Computed properties of Ca2MgF6 (P-3m1)

The starting structure is that of CaF2 (Fm-3m), with 1/3 of the Ca replaced by Mg in one ordered arrangement.

Method
PBE: plane-wave DFT (VASP), gave the structure
HSE06@PBE: hybrid DFT (GPAW), at the PBE geometry
PET-MAD-S 1.6: machine-learned potential, relaxed for itself

Computing times, on virtual CPUs of a shared server
Method | k-points | One run
PBE (VASP) | 8×8×3 | not given
TPSS (Quantum ESPRESSO) | 8×8×3 | 8.3 min on 2 CPUs
HSE06@PBE (GPAW) | 5×5×2 | not given
PET-MAD-S 1.6 | n/a | under 1 s on 1 CPU
One run is the wall time to compute the 9-atom cell from scratch, at fixed geometry with those k-points, plus any analysis of its bands, orbitals and charges, which differs between methods.

A machine-learned potential finds that this structure, once disturbed, distorts and gains at least 18 meV per atom.

Structure
The crystal is trigonal (P-3m1). Its primitive cell in POSCAR format:
Ca2MgF6
1.0
3.8198 0 0
-1.9099 3.308 0
0 0 9.1019
F Mg Ca
6 1 2
Direct
0.3333 0.6667 0.5661
0 0 0.7261
0 0 0.2739
0.6667 0.3333 0.4339
0.6667 0.3333 0.911
0.3333 0.6667 0.089
0 0 0.5
0.3333 0.6667 0.8203
0.6667 0.3333 0.1797

Ca has 8 F at 2.31 to 2.45 Å; Mg has 8 F at 2.06 to 2.29 Å.

Properties
Property | Method and value
Band gap (eV) | PBE gives 6.39, HSE06@PBE gives 8.48
Formation energy (eV/atom) | PBE gives −3.724, PET-MAD-S 1.6 gives −4.052
Volume per atom (Å³) | PBE gives 12.78, PET-MAD-S 1.6 gives 12.30
Bulk modulus (GPa) | PET-MAD-S 1.6 gives 92
Harmonic-mean electron mass (m_e) | PBE gives 0.539

In PBE the gap is indirect; the valence edge is mainly F p; the conduction edge is mainly F s, Mg s and Ca s.

Stability
At 0 K, PET-MAD-S 1.6 finds it unstable, with imaginary vibration in a supercell of 36 atoms (down to 76i cm⁻¹).